Trigonal Na2TiTeO6 from first principles

The starting structure is a calculated one from the Alexandria database (agm002230132).

How was it computed?
HSE06: hybrid DFT (our DFT code), gave the structure
r2SCAN: meta-GGA DFT (our DFT code), relaxed for itself

Computing times, on virtual CPUs of a shared AMD EPYC server
Method | k-points | One run
HSE06 (our DFT code) | 6×6×6 | 95 s on 2 CPUs
r2SCAN (our DFT code) | 6×6×6 | 36 s on 1 CPU
TPSS (VASP) | 6×6×6 | not given
TASK (VASP) | 6×6×6 | not given
CAM-B3LYP+SOC (our DFT code) | 3×3×3 | 2.5 min on 2 CPUs
RPA@r2SCAN (VASP) | n/a | not given
HSE06+BSE (VASP) | 7×7×7 | not given
One run is the wall time to compute the 10-atom cell from scratch, at fixed geometry with those k-points, plus any analysis of its bands, orbitals and charges, which differs between methods. Semilocal runs correct the energies, forces and stresses of CAM-B3LYP+SOC (our DFT code) for a coarse k-mesh, and a single run's time leaves them out. The time of a method with +BSE in its name includes its semilocal bands and screening, but not the run whose gap it borrows. The RPA's time for a cell covers about twenty starts of its program, on the primitive cell and several k-meshes, which count as one run.

Spin-orbit coupling is left out of the properties listed below, though the crystal holds Te.

Where are the atoms?
The crystal is trigonal (R-3). Its primitive cell in JSON:
{"lattice_angstrom": [[2.6793, 1.5469, 4.3915], [-2.6793, 1.5469, 4.3915], [0.0, -3.0938, 4.3915]], "species": ["O", "O", "O", "O", "O", "O", "Na", "Na", "Ti", "Te"], "fractional": [[0.1919, 0.3135, 0.7464], [0.8081, 0.6865, 0.2536], [0.3135, 0.7464, 0.1919], [0.6865, 0.2536, 0.8081], [0.7464, 0.1919, 0.3135], [0.2536, 0.8081, 0.6865], [0.7496, 0.7496, 0.7496], [0.2504, 0.2504, 0.2504], [0.0, 0.0, 0.0], [0.5, 0.5, 0.5]]}

What is known of its stability?
At 0 K, HSE06 finds no imaginary vibration at the zone centre. The RPA's numerical error is about 5 meV per atom in a crystal with a clear gap and 15 in one without, or at times three times that, so it doesn't resolve smaller differences. In RPA@r2SCAN (VASP), at the HSE06 geometry, this crystal's formation energy from the elements is −2.100 eV/atom.

What does the calculation predict?
Band gap (eV): HSE06 gives 3.68, r2SCAN gives 2.53
Formation energy (eV/atom): HSE06 gives −1.958, r2SCAN gives −2.107
Volume per atom (Å³): HSE06 gives 10.92, r2SCAN gives 10.99

In HSE06 the gap is indirect. CAM-B3LYP typically makes a semiconductor's gap 2.5 eV too wide. The hybrid CAM-B3LYP+SOC in our DFT code disagrees on the band gap, giving 6.93 eV. Excitons were added by the Bethe-Salpeter equation (HSE06+BSE, in VASP), on r2SCAN bands moved rigidly to the gap of HSE06. In tests, such excitons' binding energies lay 10 to 90% above those of published calculations. The ions are held still. In a polar crystal their screening weakens the real binding, at times severalfold if it is well under 1 eV. The equation's k-mesh and limited bands can put its refractive index 5% off, or 10% near the absorption edge. HSE06's gap is often 1 to 3 eV too narrow in a wide-gap crystal, and about 1 eV in a thin film, which puts the excitons too low by as much, and an index up to 15% too high. In HSE06+BSE, the lowest direct exciton's binding energy is 0.40 eV and the mean refractive index at 589 nm is 2.18. The binding energy counts from the smallest direct gap, and that exciton is dark or weak.

What has been measured?
The measured lattice constant a is 5.2201 Å (Woodward et al., 1999), while HSE06 gives 5.359 Å. The measured lattice constant c is 15.8375 Å (Woodward et al., 1999), while HSE06 gives 13.175 Å.